Crystal record: IrCoPd2As2 (Pmn21)

The starting structure is that of RhCoAs (Pnma), with Rh replaced by Pd and half of the Co replaced by Ir in one ordered arrangement.

We optimised the atoms and lattice with plane-wave PBE in VASP, keeping the symmetry. We then ran LAK (VASP) on the result. For comparison we relaxed it with the machine-learned potential PET-OMat-S.

Computing times, on virtual CPUs of a shared server
Method | k-points | One run
PBE (VASP) | 8×4×4 | 2.1 min on 4 CPUs
LAK (VASP) | 8×4×4 | 7.8 min on 6 CPUs
PET-OMat-S | n/a | under 1 s on 1 CPU
One run is the wall time to compute the 12-atom cell from scratch, at fixed geometry with those k-points, plus any analysis of its bands, orbitals and charges, which differs between methods.

The density of states is a broadened average over interpolated bands, and can be 20% or more from the value at the Fermi level itself. The properties listed below are for a state with no moment on Co.

Orthorhombic, Pmn21 (No. 31), with a = 3.776 Å, b = 6.668 Å, c = 7.079 Å
Co 2a (0, 0.108, 0.435)
As 2a (0, 0.466, 0.376), 2a (0, 0.989, 0.129)
Pd 2a (0, 0.723, 0.650), 2a (0, 0.199, 0.837)
Ir 2a (0, 0.623, 0.073)

Formation energy (eV/atom): PBE gives −0.259, PET-OMat-S gives −0.256
Bulk modulus (GPa): PBE gives 170, PET-OMat-S gives 162
Density of states within 0.4 eV of E_F (states/eV per atom): PBE gives 0.43, LAK gives 0.35
Shear modulus (GPa): PBE gives 45, PET-OMat-S gives 39

At 0 K, PET-OMat-S finds no imaginary vibration in a supercell of 48 atoms.